Tetragonal U2PN2 from first principles

This crystal was derived from U2SbN2 (I4/mmm) by replacing Sb by P.

PBEsol: plane-wave DFT (our DFT code), gave the structure
HSE06: hybrid DFT (our DFT code), relaxed for itself

Computing times, on virtual CPUs of a shared AMD EPYC server
Method | k-points | One run
PBEsol (our DFT code) | 10×10×10 | 73 s on 1 CPU
r2SCAN (VASP) | 10×10×10 | not given
HSE06 (our DFT code) | 8×8×8 | 2.1 min on 8 CPUs
One run is the wall time to compute the 5-atom cell from scratch, at fixed geometry with those k-points, plus any analysis of its bands, orbitals and charges, which differs between methods.

The formation energy's elemental references include orthorhombic P. In compounds of U, Np and Pu the orbital moment opposes the spin and is usually the larger, so a spin moment doesn't compare with a measured moment. Several 5f metals to which DFT gives moments, such as δ-Pu and UAl2, really have no magnetic order. Spin-orbit coupling is strong in a 5f shell, and a method leaves it out unless its name or settings say otherwise. PBEsol: Without a Hubbard U, the 5f levels lie too near the Fermi level, and PBEsol's volumes for magnetic 5f compounds are typically 4 to 5% below the measured ones. HSE06: A partly filled 5f shell can settle in one of several states, which need not be the lowest, nor the same in every cell. HSE06 tends to make a metal's bands too wide and its moments too large, so a GGA is often nearer to measurement. The spins were started parallel, and another order may lie lower.

Tetragonal, I4/mmm (No. 139), with a = 3.692 Å, c = 10.972 Å
N 4d (0, 1/2, 1/4)
P 2a (0, 0, 0)
U 4e (0, 0, 0.3619)

At 0 K, PBEsol finds almost no stiffness against one strain, though LDA in our DFT code finds no imaginary vibration at the zone centre.

Formation energy (eV/atom): PBEsol gives −1.252, HSE06 gives −1.403
Spin moment per atom (μB): PBEsol gives 0.55, HSE06 gives 0.60
Volume per atom (Å³): PBEsol gives 14.96, HSE06 gives 15.33

It has no band gap in PBEsol, and the states at the Fermi level are mainly U f. It has none in HSE06 either. LDA in our DFT code disagrees on the spin moment per atom, giving 0.09 μB. BEEF-vdW in the program VASP disagrees on the volume per atom, giving 16.61 Å³. r2SCAN in our DFT code has no result, as it didn't converge within the allowed steps.